Relaxed structures: TaMoS4

Hydrostatic pressure was applied to TaMoS4. The atoms and the lattice relaxed at each pressure.

TaMoS4 (P-6m2), at 1.5 GPa, relaxed in PBE+D3(BJ) (VASP):
{"group": "P-6m2", "cell": {"a": 3.212, "c": 11.798}, "sites": [["Mo", "1e", "2/3", "1/3", 0], ["S", "2g", 0, 0, 0.1304], ["S", "2i", "2/3", "1/3", 0.3649], ["Ta", "1b", 0, 0, 0.5]]}

TaMoS4 (P-6m2), at 3 GPa, relaxed in PBE+D3(BJ) (VASP):
{"group": "P-6m2", "cell": {"a": 3.198, "c": 11.65}, "sites": [["Mo", "1e", "2/3", "1/3", 0], ["S", "2g", 0, 0, 0.1321], ["S", "2i", "2/3", "1/3", 0.3631], ["Ta", "1b", 0, 0, 0.5]]}

TaMoS4 (P-6m2), at 6 GPa, relaxed in PBE+D3(BJ) (VASP):
{"group": "P-6m2", "cell": {"a": 3.172, "c": 11.424}, "sites": [["Mo", "1e", "2/3", "1/3", 0], ["S", "2g", 0, 0, 0.1349], ["S", "2i", "2/3", "1/3", 0.3602], ["Ta", "1b", 0, 0, 0.5]]}
